Cubic Rb2OsF6 from first principles

The starting structure is a calculated one from the Alexandria database (agm002270919).

How was it computed?
Structure relaxed by r2SCAN in our DFT code. Relaxed separately: PBEsol (our DFT code).

Computing times, on virtual CPUs of a shared AMD EPYC server
Method | k-points | One run
r2SCAN (our DFT code) | 6×6×6 | 35 s on 1 CPU
r2SCAN (VASP) | 6×6×6 | not given
PBEsol (our DFT code) | 6×6×6 | 20 s on 1 CPU
r2SCAN-L (VASP) | 6×6×6 | not given
r2SCAN+D3(BJ)-ATM (our DFT code) | 6×6×6 | 25 s on 1 CPU
HSE12 (VASP) | 4×4×4 | not given
HSE06 (VASP) | 4×4×4 | not given
One run is the wall time to compute the 9-atom cell from scratch, at fixed geometry with those k-points, plus any analysis of its bands, orbitals and charges, which differs between methods.

r2SCAN often misses the gap of magnetic compounds like this one. Bulk Rb2OsF6 was computed with parallel spins. At its relaxed geometry under PBEsol, the lower of two antiparallel starts ends within 15 meV per magnetic atom, so the true order is left open. A review of the runs doubts the band gap from r2SCAN (our DFT code) and r2SCAN+D3(BJ)-ATM (our DFT code), as the cell's symmetry or starting geometry may have kept it from a lower structure. A review of the runs doubts the band gap from r2SCAN (our DFT code) and r2SCAN+D3(BJ)-ATM (our DFT code), as the run may have ended in a false, metastable or unconverged electronic or spin state.

What does the calculation predict?
Formation energy (eV/atom): r2SCAN gives −2.481, PBEsol gives −2.246
Spin moment per atom (μB): r2SCAN gives 0.22, PBEsol gives 0.22
Volume per atom (Å³): r2SCAN gives 17.65, PBEsol gives 17.79
Bulk modulus (GPa): PBEsol gives 16

It has no band gap in r2SCAN, and the states at the Fermi level are mainly Os d and F p. The hybrid HSE06 in our DFT code has no result, as its electronic state failed the program's own checks.

What is known of its stability?
At 0 K, PBEsol finds no imaginary vibration at the zone centre.

Where are the atoms?
The crystal is cubic (Fm-3m). Its primitive cell in JSON:
{"lattice_angstrom": [[0.0, 4.2988, 4.2988], [4.2988, 0.0, 4.2988], [4.2988, 4.2988, 0.0]], "species": ["F", "F", "F", "F", "F", "F", "Rb", "Rb", "Os"], "fractional": [[0.7733, 0.2267, 0.2267], [0.2267, 0.7733, 0.7733], [0.2267, 0.7733, 0.2267], [0.7733, 0.2267, 0.7733], [0.2267, 0.2267, 0.7733], [0.7733, 0.7733, 0.2267], [0.25, 0.25, 0.25], [0.75, 0.75, 0.75], [0.0, 0.0, 0.0]]}